Sn3Zr2TiO9 (Amm2)

This crystal was modelled from Pb3Zr2TiO9 (Amm2; itself made from PbZrO3 by substitution) by replacing Pb by Sn.

Method
PBEsol: plane-wave DFT, gave the structure
PBE0: hybrid DFT, at the PBEsol geometry
SevenNet-0: machine-learned potential, relaxed for itself

Computing times, on virtual CPUs of a shared Intel Xeon (Granite Rapids) server
Method | k-points | One run
PBEsol | 6×5×5 | 54 s on 1 CPU
r2SCAN+rVV10 | 6×5×5 | 3.6 min on 4 CPUs
PBE0 | 3×3×3 | 3.4 min on 2 CPUs
SevenNet-0 | n/a | under 1 s on 1 CPU
One run is the wall time to compute the 15-atom cell from scratch, at fixed geometry with those k-points, plus any analysis of its bands, orbitals and charges, which differs between methods.

A machine-learned potential finds that this structure, once disturbed, distorts and gains at least 23 meV per atom. The PBE0 k-mesh misses a band edge, which was reached by a step of 0.84 eV along the PBEsol bands.

Structure
The crystal is orthorhombic (Amm2). Its primitive cell in extended XYZ format, in Å:
15
Lattice="3.9874 0 0 0 2.8831 8.9071 0 -2.8831 8.9071" pbc="T T T"
O 1.994 1.304 10.609
O 1.994 -1.304 10.609
O 0 0 3.387
O 1.994 1.326 4.76
O 1.994 -1.326 4.76
O 0 0 15.374
O 1.994 -1.488 7.813
O 1.994 1.488 7.813
O 0 0 9.212
Ti 1.994 0 8.892
Zr 1.994 0 2.931
Zr 1.994 0 14.889
Sn 0 0 5.564
Sn 0 0 17.54
Sn 0 0 11.359

Stability
At 0 K, PBEsol finds it unstable, with imaginary vibration at the zone centre (down to 130i cm⁻¹).

Properties
Property | PBEsol | PBE0 | SevenNet-0
Band gap (eV) | 1.95 | 3.81 | n/a
Formation energy (eV/atom) | −2.437 | n/a | −2.378
Volume per atom (Å³) | 13.65 | n/a | 14.46
Harmonic-mean hole mass (m_e) | 0.51 | n/a | n/a
Highest TO phonon at Γ (cm⁻¹) | 752 | n/a | 719

In PBEsol the gap is indirect; the valence edge is mainly O p and Sn s; the conduction edge is mainly Ti d.